Relaxed structures: Ge

In pure Ge, every Ge atom was replaced by As, Sn or Bi. Each began in the structure of Ge, and the atoms and the lattice relaxed within its symmetry.

Ge (R-3m), relaxed in PBEsol (our DFT code):
{"group": "R-3m", "cell": {"a": 3.791, "c": 4.578}, "sites": [["Ge", "3b", 0, 0, 0.5]]}

Ge (R-3m), relaxed in WC (Quantum ESPRESSO):
{"group": "R-3m", "cell": {"a": 3.8, "c": 4.59}, "sites": [["Ge", "3b", 0, 0, 0.5]]}

Ge (R-3m), relaxed in vdW-DF3-opt2 (Quantum ESPRESSO):
{"group": "R-3m", "cell": {"a": 3.816, "c": 4.65}, "sites": [["Ge", "3b", 0, 0, 0.5]]}

Ge (R-3m), relaxed in HSE06 (our DFT code):
{"group": "R-3m", "cell": {"a": 3.834, "c": 4.531}, "sites": [["Ge", "3b", 0, 0, 0.5]]}

Ge (started in R-3m), relaxed in LDA (CP2K):
{"group": "Pm-3m", "cell": {"a": 2.647}, "sites": [["Ge", "1b", 0.5, 0.5, 0.5]]}

As (Pm-3m), unstable to distortion according to a learned potential, relaxed in PBEsol (our DFT code):
{"group": "Pm-3m", "cell": {"a": 2.691}, "sites": [["As", "1b", 0.5, 0.5, 0.5]]}

As (Pm-3m), unstable to distortion according to a learned potential, relaxed in vdW-DF3-opt2 (Quantum ESPRESSO):
{"group": "Pm-3m", "cell": {"a": 2.714}, "sites": [["As", "1b", 0.5, 0.5, 0.5]]}

As (Pm-3m), unstable to distortion according to a learned potential, relaxed in HSE06 (our DFT code):
{"group": "Pm-3m", "cell": {"a": 2.692}, "sites": [["As", "1b", 0.5, 0.5, 0.5]]}

Sn (Pm-3m), unstable to distortion according to a learned potential, relaxed in PBEsol (our DFT code):
{"group": "Pm-3m", "cell": {"a": 3.033}, "sites": [["Sn", "1b", 0.5, 0.5, 0.5]]}

Sn (Pm-3m), unstable to distortion according to a learned potential, relaxed in vdW-DF3-opt2 (Quantum ESPRESSO):
{"group": "Pm-3m", "cell": {"a": 3.073}, "sites": [["Sn", "1b", 0.5, 0.5, 0.5]]}

Sn (Pm-3m), unstable to distortion according to a learned potential, relaxed in HSE06 (our DFT code):
{"group": "Pm-3m", "cell": {"a": 3.051}, "sites": [["Sn", "1b", 0.5, 0.5, 0.5]]}

Bi (Pm-3m), unstable to distortion according to a learned potential, relaxed in WC (Quantum ESPRESSO):
{"group": "Pm-3m", "cell": {"a": 3.227}, "sites": [["Bi", "1b", 0.5, 0.5, 0.5]]}

Bi (Pm-3m), unstable to distortion according to a learned potential, relaxed in vdW-DF3-opt2 (Quantum ESPRESSO):
{"group": "Pm-3m", "cell": {"a": 3.256}, "sites": [["Bi", "1b", 0.5, 0.5, 0.5]]}

Bi (Pm-3m), unstable to distortion according to a learned potential, relaxed in HSE06 (our DFT code):
{"group": "Pm-3m", "cell": {"a": 3.237}, "sites": [["Bi", "1b", 0.5, 0.5, 0.5]]}
